Relaxed structures: ZnCdSn2O6

In ZnCdSn2O6 at 10 GPa, every Sn atom was replaced by Si, Ge or W. Each began in the structure of ZnCdSn2O6, and the atoms and the lattice relaxed at 10 GPa within its symmetry.

ZnCdSn2O6 (R3), at 10 GPa, relaxed in LDA (SIESTA):
{"group": "R3", "cell": {"a": 5.344, "c": 13.637}, "sites": [["Cd", "3a", 0, 0, 0.3761], ["O", "9b", 0.0035, 0.3079, 0.2471], ["O", "9b", 0.0308, 0.629, 0.4144], ["Sn", "3a", 0, 0, 0.1492], ["Sn", "3a", 0, 0, 0.8548], ["Zn", "3a", 0, 0, 0.6353]]}

ZnCdSi2O6 (R3), at 10 GPa, relaxed in PBEsol (VASP):
{"group": "R3", "cell": {"a": 4.783, "c": 14.071}, "sites": [["Cd", "3a", 0, 0, 0.3683], ["O", "9b", 0.0085, 0.5991, 0.4292], ["O", "9b", 0.0386, 0.3397, 0.9036], ["Si", "3a", 0, 0, 0.1612], ["Si", "3a", 0, 0, 0.8393], ["Zn", "3a", 0, 0, 0.6327]]}

ZnCdSi2O6 (R3), at 10 GPa, relaxed in LDA (SIESTA):
{"group": "R3", "cell": {"a": 4.761, "c": 13.824}, "sites": [["Cd", "3a", 0, 0, 0.6289], ["O", "9b", 0.0073, 0.3733, 0.4289], ["O", "9b", 0.0793, 0.7369, 0.9058], ["Si", "3a", 0, 0, 0.1602], ["Si", "3a", 0, 0, 0.8392], ["Zn", "3a", 0, 0, 0.3677]]}

ZnCdGe2O6 (R3), at 10 GPa, relaxed in PBEsol (VASP):
{"group": "R3", "cell": {"a": 5.008, "c": 13.962}, "sites": [["Cd", "3a", 0, 0, 0.3717], ["Ge", "3a", 0, 0, 0.1578], ["Ge", "3a", 0, 0, 0.8437], ["O", "9b", 0.0143, 0.6061, 0.423], ["O", "9b", 0.033, 0.3457, 0.908], ["Zn", "3a", 0, 0, 0.6338]]}

ZnCdGe2O6 (R3), at 10 GPa, relaxed in LDA (SIESTA):
{"group": "R3", "cell": {"a": 5.006, "c": 13.709}, "sites": [["Cd", "3a", 0, 0, 0.6251], ["Ge", "3a", 0, 0, 0.1545], ["Ge", "3a", 0, 0, 0.8436], ["O", "9b", 0.0151, 0.3678, 0.424], ["O", "9b", 0.0773, 0.7276, 0.9127], ["Zn", "3a", 0, 0, 0.3669]]}

ZnCdW2O6 (R3), at 10 GPa, relaxed in PBEsol (VASP):
{"group": "R3", "cell": {"a": 4.866, "c": 16.078}, "sites": [["Cd", "3a", 0, 0, 0.6483], ["O", "9b", 0.0076, 0.3394, 0.4219], ["O", "9b", 0.0484, 0.7029, 0.9124], ["W", "3a", 0, 0, 0.1601], ["W", "3a", 0, 0, 0.837], ["Zn", "3a", 0, 0, 0.3516]]}

ZnCdW2O6 (R3), at 10 GPa, relaxed in LDA (SIESTA):
{"group": "R3", "cell": {"a": 4.837, "c": 15.873}, "sites": [["Cd", "3a", 0, 0, 0.6473], ["O", "9b", 0.0087, 0.34, 0.4215], ["O", "9b", 0.0508, 0.7046, 0.9133], ["W", "3a", 0, 0, 0.1595], ["W", "3a", 0, 0, 0.8375], ["Zn", "3a", 0, 0, 0.3514]]}
